Tetragonal CoFe3Ni4 from first principles

This crystal was derived from CoPt3Ni4 (P4/mmm) by replacing Pt by Cu, then replacing Cu by Fe.

How was it computed?
VASP relaxed the cell in r2SCAN, with PBE PAW potentials (Fe, Co, Ni), a 500 eV cutoff, Gaussian smearing of 0.1 eV. A copy was also relaxed with PBEsol (VASP) and the machine-learned potential PET-OMat-S.

Computing times, on virtual CPUs of a shared AMD EPYC server
Method | k-points | One run
r2SCAN (VASP) | 16×16×3 | not given
r2SCAN (GPAW) | 16×16×3 | 14 min on 8 CPUs
PBEsol (VASP) | 16×16×3 | not given
SCAN+rVV10 (VASP) | 16×16×3 | not given
PET-OMat-S | n/a | under 1 s on 1 CPU
PBEsol+DMFT (w2dynamics) | 16×16×4 | not given
One run is the wall time to compute the 8-atom cell from scratch, at fixed geometry with those k-points, plus any analysis of its bands, orbitals and charges, which differs between methods. DMFT's k-points and times are for primitive cells, which can have fewer atoms, and one run covers its bands and all the iterations of its loop.

r2SCAN tends to overstate a metal's moments. Bulk CoFe3Ni4 was computed with parallel spins. At its relaxed geometry under PBEsol, one antiparallel start ends about 100 meV per magnetic atom higher, and no other order was tried.

Where are the atoms?
The crystal is tetragonal (P4/mmm). Its primitive cell in extended XYZ format, in Å:
8
Lattice="2.49 0 0 0 2.49 0 0 0 14.2275" pbc="T T T"
Co 0 0 0
Ni 1.245 1.245 1.736
Ni 1.245 1.245 12.491
Ni 1.245 1.245 5.329
Ni 1.245 1.245 8.898
Fe 0 0 7.114
Fe 0 0 3.548
Fe 0 0 10.679

What does the calculation predict?
Property | Method and value
Formation energy (eV/atom) | r2SCAN gives −0.082, PBEsol gives −0.037, PET-OMat-S gives −0.045
Spin moment per atom (μB) | r2SCAN gives 1.65, PBEsol gives 1.47
Volume per atom (Å³) | r2SCAN gives 11.03, PBEsol gives 10.66, PET-OMat-S gives 11.10
Bulk modulus (GPa) | PET-OMat-S gives 175

It has no band gap in r2SCAN, and the states at the Fermi level are mainly Ni d, Fe d and Co d. Dynamical mean-field theory (PBEsol+DMFT in w2dynamics; U = 7.3 eV and J = 0.88 eV on Co d; U = 6.6 eV and J = 0.82 eV on Fe d; U = 8.5 eV and J = 0.93 eV on Ni d) describes the paramagnet at 600 K. Such results depend on U and J. The paramagnet is a bad metal, in which d electrons of Fe scatter too strongly to form quasiparticles, so it has no mass enhancement. It has unscreened d moments of up to 2.2 μB.

What is known of its stability?
At 0 K, PET-OMat-S finds no imaginary vibration at the zone centre.